Triclinic CaAlGa3O7 from first principles

CaAlGa3O7 was derived from CaGa4O7 (C2/c) by replacing 25% of the Ga by Al in an ordered pattern.

How was it computed?
Structure relaxed by PBE in our DFT code. Also run on that structure: the hybrid HSE06@PBE (GPAW).

Computing times, on virtual CPUs of a shared Intel Xeon (Granite Rapids) server
Method | k-points | One run
PBE (our DFT code) | 4×3×3 | 1.9 min on 1 CPU
HSE06@PBE (GPAW) | 2×2×2 | not given
One run is the wall time to compute the 24-atom cell from scratch, at fixed geometry with those k-points, plus any analysis of its bands, orbitals and charges, which differs between methods.

Where are the atoms?
The crystal is triclinic, P1 (No. 1), with a = 5.634 Å, b = 8.014 Å, c = 8.042 Å, α = 69.5°, β = 77.9°, γ = 77.8°. Its sites are O (0.753, 0.036, 0.971), (0.254, 0.962, 0.036), (0.351, 0.371, 0.861), (0.130, 0.135, 0.635), (0.632, 0.634, 0.137), (0.854, 0.866, 0.354), (0.098, 0.453, 0.316), (0.401, 0.677, 0.557), (0.919, 0.552, 0.676), (0.594, 0.320, 0.457), (0.432, 0.133, 0.250), (0.082, 0.741, 0.864), (0.584, 0.873, 0.743), (0.916, 0.244, 0.139); Ca (0.248, 0.707, 0.297), (0.748, 0.296, 0.711); Al (0.186, 0.578, 0.745), (0.754, 0.058, 0.183); Ga (0.316, 0.253, 0.425), (0.256, 0.186, 0.056), (0.245, 0.941, 0.814), (0.745, 0.816, 0.944), (0.688, 0.746, 0.572), (0.814, 0.422, 0.256).

What is known of its stability?
At 0 K, PBE finds no imaginary vibration at the zone centre.

What does the calculation predict?
Method | Band gap (eV) | Formation energy (eV/atom) | Volume per atom (Å³) | Bulk modulus (GPa)
PBE | 2.84 | −2.312 | 13.70 | 104
HSE06@PBE | 4.51 | n/a | n/a | n/a

In PBE the gap is direct. r2SCAN+D4 in our DFT code has no result, as its dispersion term jumps near this geometry.